Relaxed structures: VTiSi2

One point defect at a time was put into VTiSi2: Ti vacancy; Ti-on-V antisite. The perfect cell has 32 atoms. Its lattice was held, and the atoms relaxed.

A neutral Ti vacancy in VTiSi2 (Pmmm), 32-atom cell, relaxed in PBE:
{"group": "Fmmm", "cell": {"a": 8.52, "b": 13.758, "c": 15.081}, "sites": [["Si", "16j", 0.25, 0.25, 0.1239], ["Si", "16m", 0, 0.1179, 0.3787], ["Si", "16m", 0, 0.1258, 0.1244], ["Si", "16n", 0.2469, 0, 0.3751], ["Ti", "4a", 0, 0, 0], ["Ti", "8c", 0, 0.25, 0.25], ["Ti", "8h", 0, 0.2479, 0], ["Ti", "8i", 0, 0, 0.2466], ["V", "16k", 0.25, 0.1251, 0.25], ["V", "16o", 0.2349, 0.1241, 0.5]]}

A neutral Ti-on-V antisite in VTiSi2 (Pmmm), 32-atom cell, relaxed in PBE:
{"group": "Fmmm", "cell": {"a": 8.52, "b": 13.758, "c": 15.081}, "sites": [["Si", "16j", 0.25, 0.25, 0.1258], ["Si", "16m", 0, 0.1244, 0.1258], ["Si", "16m", 0, 0.1278, 0.3743], ["Si", "16n", 0.2448, 0, 0.125], ["Ti", "4b", 0, 0, 0.5], ["Ti", "16k", 0.25, 0.1248, 0.25], ["Ti", "16o", 0.2462, 0.1263, 0], ["V", "4a", 0, 0, 0], ["V", "8c", 0, 0.25, 0.25], ["V", "8h", 0, 0.2498, 0], ["V", "8i", 0, 0, 0.2535]]}
